Crystal record: WMo2AlN4 (Cm)

The starting structure is that of WN (P6_3mc), with 1/2 of the W replaced by Mo and 1/4 of the W replaced by Al in one ordered arrangement.

How was it computed?
The geometry is from PBE (420 eV cutoff) under symmetry constraints. Values from the machine-learned potential PET-OMat-S follow a separate relaxation.

Computing times, on virtual CPUs of a shared Intel Xeon (Granite Rapids) server
Method | k-points | One run
PBE | 11×7×11 | 2.6 min on 2 CPUs
r2SCAN | 11×7×11 | 6.6 min on 1 CPU
PET-OMat-S | n/a | under 1 s on 1 CPU
One run is the wall time to compute the 8-atom cell from scratch, at fixed geometry with those k-points, plus any analysis of its bands, orbitals and charges, which differs between methods.

The density of states is a broadened average over interpolated bands, and can be 20% or more from the value at the Fermi level itself.

Where are the atoms?
The crystal is monoclinic (Cm). Its primitive cell in POSCAR format:
WMo2AlN4
1.0
0 3.0873 0
-2.2428 0 5.4025
6.3346 -1.5436 -0.7964
N Al Mo W
4 1 2 1
Direct
0.9736 0.631 0.9471
0.7348 0.1048 0.4697
0.5181 0.1837 0.0362
0.2494 0.5534 0.4989
0.6856 0.3558 0.3712
0.2416 0.8963 0.4833
0.9183 0.2345 0.8365
0.4285 0.7906 0.8571

What does the calculation predict?
Property | PBE | PET-OMat-S
Formation energy (eV/atom) | −0.360 | −0.442
Volume per atom (Å³) | 12.52 | 12.31
Bulk modulus (GPa) | 126 | 85
Density of states at E_F (states/eV per atom) | 0.38 | n/a
Shear modulus (GPa) | 59 | 53
Highest phonon at Γ (cm⁻¹) | 767 | 818

It has no band gap in PBE, and the states at the Fermi level are mainly Mo d and W d.

What is known of its stability?
At 0 K, PBE finds no imaginary vibration at the zone centre, though PET-OMat-S finds it unstable, with imaginary vibration in a supercell of 16 atoms (down to 48i cm⁻¹).